CaSr4O5 (C2/m)

CaSr4O5 was derived from BaSr4O5 (C2/m) by replacing Ba by Ca.

The geometry is from r2SCAN (VASP, 520 eV cutoff) under symmetry constraints. Single-point runs followed with the hybrid HSE06 (VASP). Values from PBEsol (VASP) and the machine-learned potential PET-MAD-S 1.6 follow a separate relaxation.

Computing times, on virtual CPUs of a shared Intel Xeon server
Method | k-points | One run
r2SCAN (VASP) | 7×7×7 | 2.6 min on 6 CPUs
PBEsol (VASP) | 7×7×7 | 4 min on 2 CPUs
HSE06 (VASP) | 4×4×4 | 14 min on 16 CPUs
PET-MAD-S 1.6 | n/a | under 1 s on 1 CPU
One run is the wall time to compute the 10-atom cell from scratch, at fixed geometry with those k-points, plus any analysis of its bands, orbitals and charges, which differs between methods.

The crystal is monoclinic (C2/m). Its primitive cell in extended XYZ format, in Å:
10
Lattice="0 -3.6043 0 -5.9832 1.8021 -0.0027 -1.6231 1.8021 -7.6966" pbc="T T T"
O -3.803 1.802 -3.85
O -6.534 0 -5.457
O -1.073 0 -2.242
O -3.171 0 -6.97
O -4.435 0 -0.729
Sr -2.713 -1.802 -1.518
Sr -4.894 1.802 -6.181
Sr -5.443 0 -3.045
Sr -2.163 0 -4.654
Ca 0 0 0

Sr has 6 O at 2.53 to 2.65 Å; Ca has 6 O at 2.48 to 2.49 Å.

Property | Method and value
Band gap (eV) | r2SCAN gives 3.80, HSE06 gives 4.84, PBEsol gives 3.19
Formation energy (eV/atom) | r2SCAN gives −3.041, PBEsol gives −2.861
Volume per atom (Å³) | r2SCAN gives 16.60, PBEsol gives 16.26, PET-MAD-S 1.6 gives 16.56
Bulk modulus (GPa) | PET-MAD-S 1.6 gives 92
Harmonic-mean hole mass (m_e) | r2SCAN gives 0.89, PBEsol gives 0.81

In r2SCAN the gap is indirect; the valence edge is mainly O p; the conduction edge is mainly Sr d.

At 0 K, PET-MAD-S 1.6 finds no imaginary vibration in a supercell of 40 atoms.